RbGdHgSe3 (Cmcm)

The starting structure is that of CsPrHgSe3 (Cmcm), with Pr replaced by Gd, and Cs replaced by Rb.

VASP relaxed the atoms and the lattice in PBE+U, with PBE PAW potentials (Se, Rb_sv, Gd, Hg), a 520 eV cutoff, Gaussian smearing of 0.05 eV, U = 6 eV on Gd f and 6×6×2 k-points along the computed cell's own vectors. The spins are collinear and spin–orbit coupling is left out, so no moment has an orbital part. An atom's moment is the part within a sphere round it, so the atoms' moments needn't add up to the cell's. In a test, a search of spin orders like the one below ended with antiparallel spins for three in four known antiferromagnets, and with parallel ones for seven in eight ferromagnets.

Computing times, on virtual CPUs of a shared server
Method | k-points | Work | Runs | Total CPU time
PBE+U (VASP) | 6×6×2 | 1 cell of 12 atoms, relaxed | 6 | 14 h
A total includes any relaxation, mostly from another method's geometry, and further runs for band edges, spin states, other properties or references, whose cells and meshes can differ.

The PBE+U formation energy is against the pure elements, each relaxed by the same method. It includes the fitted corrections of Wang et al. (2021) that the Materials Project uses: −0.472 eV for each Se. In a test on known compounds, such values lay typically 0.05 eV per atom from measured enthalpies, and over 0.18 in one case of ten. It doesn't show whether the crystal is stable against other compounds.

The crystal is orthorhombic, Cmcm (No. 63), with a = 4.320 Å, b = 15.691 Å, c = 11.238 Å. These and the sites are of the conventional cell, and the computed one has 12 atoms.

Element | Site | Position | Spin moment in PBE+U (μB)
Se | 4c | 0, 0.0669, 3/4 | −0.02
Se | 8f | 0, 0.6243, 0.0453 | −0.02
Rb | 4c | 0, 0.2533, 1/4 | 0.00
Gd | 4a | 0, 0, 0 | 6.87
Hg | 4c | 0, 0.5433, 1/4 | 0.00

Net spin moment of the 12-atom cell: PBE+U gives 14.00 μB
Formation energy: PBE+U gives −1.443 eV/atom
Volume: PBE+U gives 31.74 Å³ per atom

In PBE+U the state given has parallel spins, and a gap at the computed k-points. Its spins started with sizes of 7 μB on Gd. The crystal was first relaxed from a start with parallel spins, and two other patterns of signs were then tried at that geometry. The first state is the one given. The nearest other had antiparallel spins that cancel, and lay within 1 meV per atom of Gd of it, above or below. So small a difference leaves the true order open. The relaxation kept the symmetry of the atoms and their starting spins. Any distortions of under 0.02 Å were then averaged out.